Relaxed structures: Sb4S3Se3

One point defect at a time was put into Sb4S3Se3: Sb vacancy (next to 3 S and 3 Se); Sb vacancy (next to 5 S and 1 Se). The perfect cell has 40 atoms. Its lattice was held, and the atoms relaxed.

Sb4S3Se3 (P21/m), relaxed in r2SCAN+D3(BJ) (VASP):
{"group": "P2_1/m", "cell": {"a": 11.308, "b": 3.903, "c": 11.704, "beta": 90.51}, "sites": [["S", "2e", 0.0588, 0.25, 0.3808], ["S", "2e", 0.3772, 0.25, 0.5447], ["S", "2e", 0.445, 0.25, 0.8778], ["Sb", "2e", 0.0382, 0.25, 0.849], ["Sb", "2e", 0.1713, 0.75, 0.4713], ["Sb", "2e", 0.3352, 0.75, 0.971], ["Sb", "2e", 0.4692, 0.25, 0.3547], ["Se", "2e", 0.132, 0.25, 0.0527], ["Se", "2e", 0.1989, 0.75, 0.7826], ["Se", "2e", 0.3067, 0.75, 0.2867]]}

Sb4S3Se3 (P21/m), relaxed in rev-vdW-DF2 (VASP):
{"group": "P2_1/m", "cell": {"a": 11.214, "b": 3.94, "c": 11.607, "beta": 90.57}, "sites": [["S", "2e", 0.057, 0.25, 0.3803], ["S", "2e", 0.3736, 0.25, 0.5454], ["S", "2e", 0.4462, 0.25, 0.8765], ["Sb", "2e", 0.0386, 0.25, 0.8443], ["Sb", "2e", 0.1708, 0.75, 0.4774], ["Sb", "2e", 0.3358, 0.75, 0.9769], ["Sb", "2e", 0.4683, 0.25, 0.3509], ["Se", "2e", 0.1349, 0.25, 0.0537], ["Se", "2e", 0.2017, 0.75, 0.7781], ["Se", "2e", 0.3037, 0.75, 0.2825]]}

A neutral Sb vacancy (next to 3 S and 3 Se) in Sb4S3Se3 (P21/m), 40-atom cell, relaxed in r2SCAN+D3(BJ) (VASP):
39
Lattice="0 -7.8062 0 11.3079 0 0.0504 0.0528 3.9031 11.704" pbc="T T T"
Sb 4.008 -0.976 0.333
Se 9.802 -4.879 0.719
Se 9.542 -0.976 1.003
S 5.169 -6.884 1.376
S 5.169 -2.873 1.376
Sb 0.543 -6.772 1.779
Sb 0.543 -2.986 1.779
Se 2.387 -4.879 2.007
Se 2.351 -0.976 2.51
Se 7.898 -2.95 3.428
Se 7.898 0.998 3.428
Sb 6.082 -0.976 4.13
Sb 6.026 -4.879 4.188
S 10.707 -4.879 4.509
S 10.692 -0.976 4.536
S 4.31 -2.916 5.317
S 4.31 0.964 5.317
Sb 9.446 -2.928 5.601
Sb 9.446 0.976 5.601
Sb 1.967 -4.879 6.143
Sb 1.991 -0.976 6.192
S 7.074 -4.879 6.413
S 7.104 -0.976 6.399
S 0.725 -2.94 7.24
S 0.725 0.989 7.24
Sb 5.338 -2.917 7.55
Sb 5.338 0.966 7.55
Se 3.516 -4.879 8.32
Se 3.515 -0.976 8.367
Se 9.122 -3.026 9.249
Se 9.122 1.075 9.249
Sb 10.845 -0.976 10.002
S 6.433 -0.976 10.188
S 6.332 2.927 10.29
Sb 10.636 2.927 10.415
Se 1.323 -3.078 10.95
Se 1.323 1.127 10.95
Sb 7.328 -2.904 11.577
Sb 7.328 0.952 11.577

A neutral Sb vacancy (next to 3 S and 3 Se) in Sb4S3Se3 (P21/m), 40-atom cell, relaxed in rev-vdW-DF2 (VASP):
39
Lattice="0 -7.8803 0 11.2137 0 0.0553 0.0579 3.9402 11.6066" pbc="T T T"
Sb 3.955 -0.985 0.294
Se 9.653 -4.925 0.74
Se 9.49 -0.985 0.938
S 5.108 -6.954 1.417
S 5.108 -2.896 1.417
Sb 0.509 -6.844 1.827
Sb 0.509 -3.006 1.827
Se 2.396 -4.925 2.118
Se 2.322 -0.985 2.561
Se 7.861 -2.977 3.343
Se 7.861 1.007 3.343
Sb 6.02 -0.985 4.022
Sb 5.986 -4.925 4.099
S 10.629 -4.925 4.469
S 10.618 -0.985 4.498
S 4.226 -2.938 5.252
S 4.226 0.968 5.252
Sb 9.354 -2.95 5.622
Sb 9.354 0.98 5.622
Sb 1.94 -4.925 6.022
Sb 1.972 -0.985 6.1
S 7.09 -0.985 6.333
S 7.064 -4.925 6.353
S 0.701 -2.975 7.203
S 0.701 1.005 7.203
Sb 5.289 -2.943 7.516
Sb 5.289 0.973 7.516
Se 3.461 -4.925 8.294
Se 3.471 -0.985 8.364
Se 9.009 -3.002 9.107
Se 9.009 1.032 9.107
Sb 10.772 -0.985 9.91
S 6.341 -0.985 10.111
S 6.272 2.955 10.173
Sb 10.648 2.955 10.209
Se 1.404 -3.037 10.889
Se 1.404 1.067 10.889
Sb 7.321 -2.933 11.494
Sb 7.321 0.963 11.494

A neutral Sb vacancy (next to 5 S and 1 Se) in Sb4S3Se3 (P21/m), 40-atom cell, relaxed in r2SCAN+D3(BJ) (VASP):
39
Lattice="0 -7.8062 0 11.3079 0 0.0504 0.0528 3.9031 11.704" pbc="T T T"
Sb 3.871 -4.879 0.285
Sb 3.871 -0.976 0.285
Se 9.844 -4.865 0.717
Se 9.844 -0.99 0.717
S 5.075 -2.927 1.419
S 5.088 -6.83 1.463
Sb 0.496 -6.83 1.755
Sb 0.537 -2.927 1.822
Se 2.344 -4.902 2.509
Se 2.344 -0.953 2.509
Se 7.959 -2.927 3.435
Se 7.991 0.976 4.045
Sb 6.127 -4.96 4.195
Sb 6.127 -0.894 4.195
S 10.82 -4.799 4.523
S 10.82 -1.056 4.523
S 3.988 -2.927 4.97
S 4.337 0.976 5.266
Sb 9.602 -2.927 5.56
Sb 1.611 -4.896 5.953
Sb 1.611 -0.958 5.953
S 6.806 -4.622 6.582
S 6.806 -1.233 6.582
Sb 4.957 -2.927 7.12
S 0.699 -2.927 7.283
S 0.731 0.976 7.348
Sb 5.248 0.976 7.565
Se 3.51 -4.814 8.305
Se 3.51 -1.041 8.305
Se 9.113 0.976 9.218
Se 9.116 -2.927 9.265
Sb 10.919 -0.965 10.029
Sb 10.919 2.916 10.029
S 6.383 -0.992 10.323
S 6.383 2.943 10.323
Se 1.583 -2.927 11.071
Se 1.617 0.976 11.086
Sb 7.61 0.976 11.437
Sb 7.593 -2.927 11.487

A neutral Sb vacancy (next to 5 S and 1 Se) in Sb4S3Se3 (P21/m), 40-atom cell, relaxed in rev-vdW-DF2 (VASP):
39
Lattice="0 -7.8803 0 11.2137 0 0.0553 0.0579 3.9402 11.6066" pbc="T T T"
Sb 3.819 -4.92 0.221
Sb 3.819 -0.991 0.221
Se 9.706 -4.904 0.73
Se 9.706 -1.006 0.73
S 5.037 -2.955 1.418
S 5.057 -6.895 1.465
Sb 0.481 -6.895 1.8
Sb 0.504 -2.955 1.914
Se 2.346 -4.953 2.548
Se 2.346 -0.957 2.548
Se 7.884 -2.955 3.346
Se 7.947 0.985 3.963
Sb 6.046 -4.995 4.104
Sb 6.046 -0.916 4.104
S 10.738 -4.844 4.461
S 10.738 -1.067 4.461
S 3.949 -2.955 4.999
S 4.226 0.985 5.229
Sb 9.526 -2.955 5.557
Sb 1.706 -4.935 5.902
Sb 1.706 -0.976 5.902
S 6.818 -4.71 6.503
S 6.818 -1.2 6.503
S 0.697 -2.955 7.237
Sb 4.993 -2.955 7.173
S 0.77 0.985 7.309
Sb 5.234 0.985 7.525
Se 3.432 -4.913 8.305
Se 3.432 -0.997 8.305
Se 9.018 -2.955 9.13
Se 9.02 0.985 9.063
Sb 10.824 -0.972 9.904
Sb 10.824 2.942 9.904
S 6.308 -1.009 10.19
S 6.308 2.979 10.19
Se 1.596 -2.955 10.976
Se 1.625 0.985 11.016
Sb 7.517 -2.955 11.437
Sb 7.539 0.985 11.363
